Relaxed structures: EuFCl

A uniaxial stress strained EuFCl along [001]. Positive strain is tensile. The atoms and the rest of the lattice relaxed, so that the only stress is the imposed one.

EuFCl (P4/nmm), spin-polarized, relaxed in PBEsol (VASP):
{"group": "P4/nmm", "origin": 2, "cell": {"a": 4.01, "c": 6.903}, "sites": [["Cl", "2c", 0.25, 0.25, 0.3566], ["Eu", "2c", 0.25, 0.25, 0.7906], ["F", "2a", 0.25, 0.75, 0]]}

EuFCl (P4/nmm), spin-polarized, relaxed in r2SCAN (VASP):
{"group": "P4/nmm", "origin": 2, "cell": {"a": 4.075, "c": 6.967}, "sites": [["Cl", "2c", 0.25, 0.25, 0.3548], ["Eu", "2c", 0.25, 0.25, 0.7938], ["F", "2a", 0.25, 0.75, 0]]}

EuFCl (P4/nmm), -1% uniaxial strain along [001], spin-polarized, relaxed in PBEsol (VASP):
{"group": "P4/nmm", "origin": 2, "cell": {"a": 4.024, "c": 6.834}, "sites": [["Cl", "2c", 0.25, 0.25, 0.3561], ["Eu", "2c", 0.25, 0.25, 0.7904], ["F", "2a", 0.25, 0.75, 0]]}

EuFCl (P4/nmm), -1% uniaxial strain along [001], spin-polarized, relaxed in r2SCAN (VASP):
{"group": "P4/nmm", "origin": 2, "cell": {"a": 4.089, "c": 6.9}, "sites": [["Cl", "2c", 0.25, 0.25, 0.3545], ["Eu", "2c", 0.25, 0.25, 0.7936], ["F", "2a", 0.25, 0.75, 0]]}

EuFCl (P4/nmm), +1% uniaxial strain along [001], spin-polarized, relaxed in PBEsol (VASP):
{"group": "P4/nmm", "origin": 2, "cell": {"a": 3.996, "c": 6.973}, "sites": [["Cl", "2c", 0.25, 0.25, 0.3569], ["Eu", "2c", 0.25, 0.25, 0.791], ["F", "2a", 0.25, 0.75, 0]]}

EuFCl (P4/nmm), +1% uniaxial strain along [001], spin-polarized, relaxed in r2SCAN (VASP):
{"group": "P4/nmm", "origin": 2, "cell": {"a": 4.061, "c": 7.04}, "sites": [["Cl", "2c", 0.25, 0.25, 0.355], ["Eu", "2c", 0.25, 0.25, 0.7941], ["F", "2a", 0.25, 0.75, 0]]}

EuFCl (P4/nmm), +2% uniaxial strain along [001], spin-polarized, relaxed in PBEsol (VASP):
{"group": "P4/nmm", "origin": 2, "cell": {"a": 3.981, "c": 7.042}, "sites": [["Cl", "2c", 0.25, 0.25, 0.357], ["Eu", "2c", 0.25, 0.25, 0.7915], ["F", "2a", 0.25, 0.75, 0]]}

EuFCl (P4/nmm), +2% uniaxial strain along [001], spin-polarized, relaxed in r2SCAN (VASP):
{"group": "P4/nmm", "origin": 2, "cell": {"a": 4.048, "c": 7.109}, "sites": [["Cl", "2c", 0.25, 0.25, 0.3549], ["Eu", "2c", 0.25, 0.25, 0.7946], ["F", "2a", 0.25, 0.75, 0]]}

EuFCl (P4/nmm), +2% uniaxial strain along [001], other dimensions held, spin-polarized, relaxed in PBEsol (VASP):
{"group": "P4/nmm", "origin": 2, "cell": {"a": 4.01, "c": 7.042}, "sites": [["Cl", "2c", 0.25, 0.25, 0.3564], ["Eu", "2c", 0.25, 0.25, 0.7924], ["F", "2a", 0.25, 0.75, 0]]}

EuFCl (P4/nmm), +2% uniaxial strain along [001], other dimensions held, spin-polarized, relaxed in r2SCAN (VASP):
{"group": "P4/nmm", "origin": 2, "cell": {"a": 4.077, "c": 7.109}, "sites": [["Cl", "2c", 0.25, 0.25, 0.3542], ["Eu", "2c", 0.25, 0.25, 0.7958], ["F", "2a", 0.25, 0.75, 0]]}
